Relaxed structures: ScPb2TaO6

The Sc and Ta atoms of ScPb2TaO6 were arranged in different patterns on the sites that they share. All patterns used one cell of 20 atoms with 4 of these sites, and the atoms and the lattice relaxed.

ScPb2TaO6 (P4/mcc), unstable to distortion according to a learned potential, relaxed in PBEsol (GPAW):
{"group": "P4/mcc", "cell": {"a": 5.693, "c": 8.16}, "sites": [["O", "2a", 0, 0, 0.25], ["O", "2c", 0.5, 0.5, 0.25], ["O", "8m", 0.2129, 0.3062, 0], ["Pb", "4f", 0, 0.5, 0.25], ["Sc", "2b", 0, 0, 0], ["Ta", "2d", 0.5, 0.5, 0]]}

ScPb2TaO6 (P4/mcc), unstable to distortion according to a learned potential, relaxed in r2SCAN (VASP):
{"group": "P4/mcc", "cell": {"a": 5.73, "c": 8.19}, "sites": [["O", "2a", 0, 0, 0.25], ["O", "2c", 0.5, 0.5, 0.25], ["O", "8m", 0.2164, 0.3049, 0], ["Pb", "4f", 0, 0.5, 0.25], ["Sc", "2b", 0, 0, 0], ["Ta", "2d", 0.5, 0.5, 0]]}

ScPb2TaO6 (P4/mbm), relaxed in PBEsol (GPAW):
{"group": "P4/mbm", "cell": {"a": 5.682, "c": 8.209}, "sites": [["O", "4e", 0, 0, 0.2416], ["O", "4g", 0.2448, 0.2552, 0], ["O", "4h", 0.1886, 0.6886, 0.5], ["Pb", "4f", 0, 0.5, 0.2731], ["Sc", "2b", 0, 0, 0.5], ["Ta", "2a", 0, 0, 0]]}

ScPb2TaO6 (P4/mbm), relaxed in r2SCAN (VASP):
{"group": "P4/mbm", "cell": {"a": 5.709, "c": 8.252}, "sites": [["O", "4e", 0, 0, 0.2401], ["O", "4g", 0.2457, 0.2543, 0], ["O", "4h", 0.1891, 0.6891, 0.5], ["Pb", "4f", 0, 0.5, 0.2728], ["Sc", "2b", 0, 0, 0.5], ["Ta", "2a", 0, 0, 0]]}
